Computed properties of LiInTe2 (R3m)

The starting structure is that of ZnTe (F-43m), with Zn replaced by equal parts of Li and In in one ordered arrangement.

Method
The geometry is from PBEsol (GPAW, 550 eV cutoff) under symmetry constraints. Single-point runs followed with mBJ (VASP) and all-electron PBE (FLEUR). Values from the machine-learned potential PET-OMat-S+D3(BJ) follow a separate relaxation.

Computing times, on virtual CPUs of a shared server
Method | k-points | One run
PBEsol (GPAW) | 8×8×8 | 2.2 min on 2 CPUs
PBE (FLEUR) | 8×8×8 | not given
mBJ (VASP) | 8×8×8 | not given
PET-OMat-S+D3(BJ) | n/a | under 1 s on 1 CPU
One run is the wall time to compute the 4-atom cell from scratch, at fixed geometry with those k-points, plus any analysis of its bands, orbitals and charges, which differs between methods.

Spin-orbit coupling is left out of the properties listed below, though the crystal holds Te.

Properties
Property | Method and value
Band gap (eV) | PBEsol gives 0.00, mBJ gives 0.70, PBE gives 0.10
Formation energy (eV/atom) | PBEsol gives −0.513, PET-OMat-S+D3(BJ) gives −0.536
Volume per atom (Å³) | PBEsol gives 31.81, PET-OMat-S+D3(BJ) gives 31.67
Bulk modulus (GPa) | PET-OMat-S+D3(BJ) gives 25
Harmonic-mean electron mass (m_e) | mBJ gives 0.149
Harmonic-mean hole mass (m_e) | mBJ gives 0.55

It has no band gap in PBEsol. Local-orbital PBE in the program SIESTA disagrees on the volume per atom, giving 34.20 Å³.

Experiment
A sample of this composition has been made, with a cell that fits I-42d (quoted by Reshak et al., 2016).

Stability
At 0 K, PBEsol finds no imaginary vibration at the zone centre.

Structure
The crystal is trigonal (R3m). Its primitive cell in POSCAR format:
LiInTe2
1.0
-2.2537 -1.3012 -7.2324
0 2.6023 -7.2324
2.2537 -1.3012 -7.2324
Li In Te
1 1 2
Direct
0.7374 0.7374 0.7374
0.2601 0.2601 0.2601
0.8688 0.8688 0.8688
0.3836 0.3836 0.3836

Li has 4 Te at 2.64 to 2.85 Å; In has 4 Te at 2.68 to 2.89 Å.